Monoclinic Pt3Ni4 from first principles

The starting structure is that of Ni (Fm-3m), with 3/7 of the Ni replaced by Pt in one ordered arrangement.

Method
Structure relaxed by PBE in the program VASP. Also run on that structure: r2SCAN (VASP) and all-electron LDA (VWN) (FLEUR).

Computing times, on virtual CPUs of a shared server
Method | k-points | One run
PBE (VASP) | 11×11×7 | not given
LDA (VWN) (FLEUR) | 11×11×7 | 24 min on 8 CPUs
r2SCAN (VASP) | 11×11×7 | not given
One run is the wall time to compute the 7-atom cell from scratch, at fixed geometry with those k-points, plus any analysis of its bands, orbitals and charges, which differs between methods.

The density of states is a broadened average over interpolated bands, and can be 20% or more from the value at the Fermi level itself. The spins were started parallel.

Structure
The crystal is monoclinic (Cm). Its primitive cell in JSON:
{"lattice_angstrom": [[4.178, -1.8759, -0.0032], [4.178, 1.8759, -0.0032], [-0.8401, 0.0, 5.8526]], "species": ["Ni", "Ni", "Ni", "Ni", "Pt", "Pt", "Pt"], "fractional": [[0.0026, 0.0026, 0.9965], [0.5691, 0.5691, 0.7159], [0.1434, 0.1434, 0.4352], [0.2831, 0.2831, 0.8531], [0.7132, 0.7132, 0.1259], [0.855, 0.855, 0.5876], [0.4335, 0.4335, 0.2858]]}

Properties
Method | Formation energy (eV/atom) | Spin moment per atom (μB) | Volume per atom (Å³) | Density of states within 0.4 eV of E_F (states/eV per atom)
PBE | −0.069 | 0.56 | 13.10 | 1.47
r2SCAN | n/a | 0.63 | n/a | 1.10
LDA (VWN) | n/a | 0.51 | n/a | 1.57

It has no band gap in PBE, and the states at the Fermi level are mainly Ni d and Pt d.